Computed properties of Pt6ZnAl (P4/mmm)

This crystal was modelled from Pt6ZnSn (Cmmm; itself made from Pt3Al by substitution) by replacing Sn by Al.

The geometry is from PBE (VASP, 450 eV cutoff) under symmetry constraints. Values from the machine-learned potential MACE-MPA-0 follow a separate relaxation.

Computing times, on virtual CPUs of a shared server
Method | k-points | One run
PBE (VASP) | 7×7×9 | 1.9 min on 1 CPU
MACE-MPA-0 | n/a | under 1 s on 1 CPU
One run is the wall time to compute the 8-atom cell from scratch, at fixed geometry with those k-points, plus any analysis of its bands, orbitals and charges, which differs between methods.

The density of states is a broadened average over interpolated bands, and can be 20% or more from the value at the Fermi level itself.

The crystal is tetragonal (P4/mmm). Its primitive cell in fractional coordinates:
a, b, c = 5.557, 5.557, 3.909 Å; α, β, γ = 90°, 90°, 90°
Zn 0.5 0.5 0.5
Al 0 0 0.5
Pt 0.7521 0.2479 0
Pt 0.2479 0.7521 0
Pt 0.7521 0.7521 0
Pt 0.2479 0.2479 0
Pt 0.5 0 0.5
Pt 0 0.5 0.5

Formation energy (eV/atom): PBE gives −0.504, MACE-MPA-0 gives −0.515
Volume per atom (Å³): PBE gives 15.09, MACE-MPA-0 gives 15.12
Bulk modulus (GPa): MACE-MPA-0 gives 215
Density of states at E_F (states/eV per atom): PBE gives 0.75

It has no band gap in PBE, and the states at the Fermi level are mainly Pt d.

At 0 K, MACE-MPA-0 finds no imaginary vibration in a supercell of 64 atoms.